Relaxed structures: NaBaCdSb

In NaBaCdSb, every Sb atom was replaced by P, As or Bi. Each began in the structure of NaBaCdSb, and the atoms and the lattice relaxed within its symmetry.

NaBaCdSb (P4/nmm), relaxed in r2SCAN (our DFT code):
{"group": "P4/nmm", "origin": 2, "cell": {"a": 5.697, "c": 8.202}, "sites": [["Ba", "2c", 0.25, 0.25, 0.7628], ["Cd", "2b", 0.25, 0.75, 0.5], ["Na", "2c", 0.25, 0.25, 0.2228], ["Sb", "2a", 0.25, 0.75, 0]]}

NaBaCdSb (P4/nmm), relaxed in MS-PBEl (VASP):
{"group": "P4/nmm", "origin": 2, "cell": {"a": 5.653, "c": 8.35}, "sites": [["Ba", "2c", 0.25, 0.25, 0.7655], ["Cd", "2b", 0.25, 0.75, 0.5], ["Na", "2c", 0.25, 0.25, 0.2491], ["Sb", "2a", 0.25, 0.75, 0]]}

NaBaCdSb (P4/nmm), relaxed in HSE06 (our DFT code):
{"group": "P4/nmm", "origin": 2, "cell": {"a": 5.676, "c": 8.334}, "sites": [["Ba", "2c", 0.25, 0.25, 0.7665], ["Cd", "2b", 0.25, 0.75, 0.5], ["Na", "2c", 0.25, 0.25, 0.22], ["Sb", "2a", 0.25, 0.75, 0]]}

NaBaCdP (P4/nmm), unstable to distortion according to a learned potential, relaxed in r2SCAN (our DFT code):
{"group": "P4/nmm", "origin": 2, "cell": {"a": 5.413, "c": 7.985}, "sites": [["Ba", "2c", 0.25, 0.25, 0.8002], ["Cd", "2b", 0.25, 0.75, 0.5], ["Na", "2c", 0.25, 0.25, 0.2081], ["P", "2a", 0.25, 0.75, 0]]}

NaBaCdP (P4/nmm), unstable to distortion according to a learned potential, relaxed in HSE06 (our DFT code):
{"group": "P4/nmm", "origin": 2, "cell": {"a": 5.411, "c": 8.134}, "sites": [["Ba", "2c", 0.25, 0.25, 0.8079], ["Cd", "2b", 0.25, 0.75, 0.5], ["Na", "2c", 0.25, 0.25, 0.2038], ["P", "2a", 0.25, 0.75, 0]]}

NaBaCdAs (P4/nmm), unstable to distortion according to a learned potential, relaxed in r2SCAN (our DFT code):
{"group": "P4/nmm", "origin": 2, "cell": {"a": 5.498, "c": 8.031}, "sites": [["As", "2a", 0.25, 0.75, 0], ["Ba", "2c", 0.25, 0.25, 0.7889], ["Cd", "2b", 0.25, 0.75, 0.5], ["Na", "2c", 0.25, 0.25, 0.2127]]}

NaBaCdAs (P4/nmm), unstable to distortion according to a learned potential, relaxed in HSE06 (our DFT code):
{"group": "P4/nmm", "origin": 2, "cell": {"a": 5.494, "c": 8.177}, "sites": [["As", "2a", 0.25, 0.75, 0], ["Ba", "2c", 0.25, 0.25, 0.794], ["Cd", "2b", 0.25, 0.75, 0.5], ["Na", "2c", 0.25, 0.25, 0.2087]]}

NaBaCdBi (P4/nmm), unstable to distortion according to a learned potential, relaxed in r2SCAN (our DFT code):
{"group": "P4/nmm", "origin": 2, "cell": {"a": 5.692, "c": 8.405}, "sites": [["Ba", "2c", 0.25, 0.25, 0.7513], ["Bi", "2a", 0.25, 0.75, 0], ["Cd", "2b", 0.25, 0.75, 0.5], ["Na", "2c", 0.25, 0.25, 0.2314]]}

NaBaCdBi (P4/nmm), unstable to distortion according to a learned potential, relaxed in HSE06 (our DFT code):
{"group": "P4/nmm", "origin": 2, "cell": {"a": 5.686, "c": 8.502}, "sites": [["Ba", "2c", 0.25, 0.25, 0.755], ["Bi", "2a", 0.25, 0.75, 0], ["Cd", "2b", 0.25, 0.75, 0.5], ["Na", "2c", 0.25, 0.25, 0.2292]]}

NaBaCdAs (P4/nmm), held on the lattice of NaBaCdSb, relaxed in PBEsol (our DFT code):
{"group": "P4/nmm", "origin": 2, "cell": {"a": 5.534, "c": 8.188}, "sites": [["As", "2a", 0.25, 0.75, 0], ["Ba", "2c", 0.25, 0.25, 0.7946], ["Cd", "2b", 0.25, 0.75, 0.5], ["Na", "2c", 0.25, 0.25, 0.2159]]}

NaBaCdAs (P4/nmm), held on the lattice of NaBaCdSb, relaxed in r2SCAN (our DFT code):
{"group": "P4/nmm", "origin": 2, "cell": {"a": 5.694, "c": 8.209}, "sites": [["As", "2a", 0.25, 0.75, 0], ["Ba", "2c", 0.25, 0.25, 0.7997], ["Cd", "2b", 0.25, 0.75, 0.5], ["Na", "2c", 0.25, 0.25, 0.2111]]}

NaBaCdAs (P4/nmm), held on the lattice of NaBaCdSb, relaxed in HSE06 (our DFT code):
{"group": "P4/nmm", "origin": 2, "cell": {"a": 5.676, "c": 8.34}, "sites": [["As", "2a", 0.25, 0.75, 0], ["Ba", "2c", 0.25, 0.25, 0.8064], ["Cd", "2b", 0.25, 0.75, 0.5], ["Na", "2c", 0.25, 0.25, 0.2068]]}
